Magnetic moments of Rb4Cd3MnF12 (R-3m)

The starting structure is that of Cs4CaMg3F12 (R-3m), with Ca replaced by Mn, Cs replaced by Rb, and Mg replaced by Cd.

Method
VASP relaxed the atoms and the lattice in PBE+U, with PBE PAW potentials (F, Mn_pv, Rb_sv, Cd), a 520 eV cutoff, Gaussian smearing of 0.05 eV, U = 3.9 eV on Mn d and 4×4×4 k-points along the computed cell's own vectors. r2SCAN was run once at that geometry, with no U, from the same starting spins. The spins are collinear and spin–orbit coupling is left out, so no moment has an orbital part. An atom's moment is the part within a sphere round it, so the atoms' moments needn't add up to the cell's. In a test, such moments on V to Ni lay typically 0.2 to 0.4 μB from measured ordered moments.

Computing times, on virtual CPUs of a shared server
Method | k-points | Work | Runs | Total CPU time
PBE+U (VASP) | 4×4×4 | 1 cell of 20 atoms, relaxed | 2 | 71 min
r2SCAN (VASP) | 4×4×4 | 1 cell of 20 atoms, fixed geometry | 1 | 89 min
A total includes any relaxation, mostly from another method's geometry, and further runs for band edges, spin states, other properties or references, whose cells and meshes can differ.

The PBE+U formation energy is against the pure elements, each relaxed by the same method but with no U on Mn. It includes the fitted corrections of Wang et al. (2021) that the Materials Project uses: −0.462 eV for each F and −1.668 eV for each Mn. In a test on known compounds, such values lay typically 0.05 eV per atom from measured enthalpies, and over 0.18 in one case of ten. It doesn't show whether the crystal is stable against other compounds.

Results
Property | Method and value
Net spin moment of the 20-atom cell | PBE+U gives 5.00 μB, r2SCAN gives 4.99 μB
Formation energy | PBE+U gives −2.760 eV/atom
Volume | PBE+U gives 18.66 Å³ per atom

In PBE+U the state given has parallel spins, and a gap at the computed k-points. Its spins started with sizes of 5 μB on Mn. The crystal was relaxed from a start with parallel spins. No other order was tried, so the true one is left open. The relaxation kept the symmetry of the atoms and their starting spins. Any distortions of under 0.02 Å were then averaged out.

Structure
The crystal is trigonal, R-3m (No. 166, hexagonal axes), with a = 6.336 Å, c = 32.213 Å. These and the sites are of the conventional cell, and the computed one has 20 atoms.

Element | Site | Position | Spin moment in PBE+U (μB) | Spin moment in r2SCAN (μB)
F | 18h | 0.1576, 0.3152, 0.0387 | 0.02 | 0.02
F | 18h | 0.0203, 0.5101, 0.1209 | 0.00 | 0.00
Mn | 3a | 0, 0, 0 | 4.66 | 4.61
Rb | 6c | 0, 0, 0.1248 | 0.00 | 0.00
Rb | 6c | 0, 0, 0.2814 | 0.00 | 0.00
Cd | 3b | 0, 0, 1/2 | 0.00 | 0.00
Cd | 6c | 0, 0, 0.4055 | 0.01 | 0.01